Relaxed structures: Si3Ge

One point defect at a time was put into Si3Ge: Ge interstitial; Si interstitial. The perfect cell has 32 atoms. Its lattice was held, and the atoms relaxed.

Si3Ge (Imm2), relaxed in r2SCAN (VASP):
{"group": "Imm2", "cell": {"a": 3.867, "b": 12.786, "c": 6.692}, "sites": [["Ge", "4d", 0, 0.343, 0.6668], ["Si", "4d", 0, 0.0925, 0.3365], ["Si", "4d", 0, 0.1541, 0.6666], ["Si", "4d", 0, 0.4073, 0.33]]}

A neutral Ge interstitial in Si3Ge (Imm2), 32-atom cell, relaxed in r2SCAN (VASP):
{"group": "Fmm2", "cell": {"a": 7.734, "b": 25.572, "c": 13.384}, "sites": [["Ge", "4a", 0, 0, 0.5713], ["Ge", "8c", 0, 0.0788, 0.4005], ["Ge", "8c", 0, 0.0842, 0.9027], ["Ge", "16e", 0.2488, 0.1708, 0.652], ["Si", "8c", 0, 0.0459, 0.2333], ["Si", "8c", 0, 0.0465, 0.7406], ["Si", "8c", 0, 0.1735, 0.4019], ["Si", "8c", 0, 0.177, 0.9016], ["Si", "8c", 0, 0.2028, 0.2359], ["Si", "8c", 0, 0.2049, 0.7358], ["Si", "16e", 0.2428, 0.0464, 0.9849], ["Si", "16e", 0.2494, 0.204, 0.4845], ["Si", "16e", 0.25, 0.0761, 0.153]]}

A neutral Ge interstitial in Si3Ge (Imm2), 32-atom cell, relaxed in PBE (GPAW):
{"group": "Fmm2", "cell": {"a": 7.809, "b": 25.787, "c": 13.513}, "sites": [["Ge", "4a", 0, 0, 0.5699], ["Ge", "8c", 0, 0.0787, 0.4006], ["Ge", "8c", 0, 0.0846, 0.9027], ["Ge", "16e", 0.249, 0.1708, 0.6521], ["Si", "8c", 0, 0.0458, 0.2326], ["Si", "8c", 0, 0.0466, 0.7402], ["Si", "8c", 0, 0.1739, 0.402], ["Si", "8c", 0, 0.1779, 0.9014], ["Si", "8c", 0, 0.2028, 0.2366], ["Si", "8c", 0, 0.2051, 0.7359], ["Si", "16e", 0.2416, 0.0464, 0.9856], ["Si", "16e", 0.2492, 0.2041, 0.4842], ["Si", "16e", 0.2498, 0.0758, 0.153]]}

A neutral Si interstitial in Si3Ge (Imm2), 32-atom cell, relaxed in r2SCAN (VASP):
{"group": "Fmm2", "cell": {"a": 7.734, "b": 25.572, "c": 13.384}, "sites": [["Ge", "8c", 0, 0.1707, 0.8979], ["Ge", "8c", 0, 0.1741, 0.3954], ["Ge", "16e", 0.2462, 0.0785, 0.6467], ["Si", "4a", 0, 0, 0.0534], ["Si", "8c", 0, 0.0457, 0.7334], ["Si", "8c", 0, 0.0459, 0.2306], ["Si", "8c", 0, 0.0754, 0.8977], ["Si", "8c", 0, 0.081, 0.393], ["Si", "8c", 0, 0.2025, 0.7282], ["Si", "8c", 0, 0.2049, 0.2269], ["Si", "16e", 0.2417, 0.0463, 0.476], ["Si", "16e", 0.2497, 0.204, 0.4818], ["Si", "16e", 0.25, 0.173, 0.6463]]}

A neutral Si interstitial in Si3Ge (Imm2), 32-atom cell, relaxed in PBE (GPAW):
{"group": "Fmm2", "cell": {"a": 7.809, "b": 25.787, "c": 13.513}, "sites": [["Ge", "8c", 0, 0.1709, 0.8974], ["Ge", "8c", 0, 0.1741, 0.3951], ["Ge", "16e", 0.2466, 0.0784, 0.6466], ["Si", "4a", 0, 0, 0.0573], ["Si", "8c", 0, 0.0456, 0.7337], ["Si", "8c", 0, 0.0459, 0.2321], ["Si", "8c", 0, 0.0753, 0.8973], ["Si", "8c", 0, 0.0806, 0.394], ["Si", "8c", 0, 0.2026, 0.7273], ["Si", "8c", 0, 0.205, 0.2261], ["Si", "16e", 0.2432, 0.0462, 0.4755], ["Si", "16e", 0.2498, 0.1733, 0.1459], ["Si", "16e", 0.2499, 0.2041, 0.482]]}
